Crystal record: SrAg2GeS4 (I222)

This crystal was built from BaAg2GeS4 (I222) by replacing Ba by Sr.

r2SCAN: meta-GGA DFT (our DFT code), gave the structure
HSE06: hybrid DFT (VASP), at the r2SCAN geometry

Computing times, on virtual CPUs of a shared AMD EPYC server
Method | k-points | One run
r2SCAN (our DFT code) | 5×5×5 | 60 s on 1 CPU
r2SCAN+rVV10 (VASP) | 5×5×5 | not given
v2-sregTM (VASP) | 5×5×5 | not given
HSE06 (VASP) | 3×3×3 | not given
HISS+SOC (our DFT code) | 3×3×3 | 3.3 min on 4 CPUs
One run is the wall time to compute the 8-atom cell from scratch, at fixed geometry with those k-points, plus any analysis of its bands, orbitals and charges, which differs between methods. Semilocal runs correct the energies, forces and stresses of HISS+SOC (our DFT code) for a coarse k-mesh, and a single run's time leaves them out.

The formation energy's elemental references include the S8 molecule. For the thermal conductivity, force constants were fitted to randomly displaced supercells, with k-meshes of their own, for the phonons' Boltzmann equation with three-phonon, four-phonon and isotope scattering. The crystal is perfect, ordered and at its 0 K volume, and conduction and scattering by electrons are left out. With r2SCAN or PBEsol, half of about 90 measured crystals came within a fifth and nine in ten within a factor of 2, not counting the softest and most anharmonic, for which no value is given. Heat that tunnels between modes is added, by Wigner's formula. Where vibrations are sensitive to thermal motion, as here, PBEsol has typically come out a sixth too low. A learned potential lacks long-range dipole forces, and is typically 10 to 25% from DFT.

data_SrAg2GeS4
_symmetry_space_group_name_H-M 'I222'
_symmetry_Int_Tables_number 23
_cell_length_a 6.801
_cell_length_b 6.929
_cell_length_c 7.681
_cell_angle_alpha 90
_cell_angle_beta 90
_cell_angle_gamma 90
loop_
_atom_site_label
_atom_site_fract_x
_atom_site_fract_y
_atom_site_fract_z
S1 0.189 0.3126 0.1645
Ge1 0 0.5 0
Ag1 0 0 0.3014
Sr1 0.5 0 0

Band gap (eV): r2SCAN gives 0.85, HSE06 gives 1.45
Formation energy (eV/atom): r2SCAN gives −0.906
Volume per atom (Å³): r2SCAN gives 22.62
Mean lattice thermal conductivity at 300 K (W/(m K)): r2SCAN gives 0.717

In r2SCAN the gap is indirect; the valence edge is mainly S p and Ag d. PBEsol in our DFT code disagrees on the band gap, giving 0.29 eV. WC in the program Quantum ESPRESSO disagrees on the band gap, giving 0.30 eV.

A sample of this composition has been made, with a cell that fits I-42m (Wessler et al., 2021).

At 0 K, r2SCAN finds no imaginary vibration at the zone centre.